Relaxed structures: MoReS4

In MoReS4, every S atom was replaced by Se or Te. Each began in the structure of MoReS4, and the atoms and the lattice relaxed within its symmetry.

MoReS4 (P-3m1), unstable to distortion according to a learned potential, relaxed in rev-vdW-DF2 (VASP):
{"group": "P-3m1", "cell": {"a": 3.163, "c": 24.386}, "sites": [["Mo", "2d", "1/3", "2/3", 0.6265], ["Re", "2d", "1/3", "2/3", 0.1234], ["S", "2d", "1/3", "2/3", 0.3091], ["S", "2d", "1/3", "2/3", 0.438], ["S", "2d", "1/3", "2/3", 0.8132], ["S", "2d", "1/3", "2/3", 0.942]]}
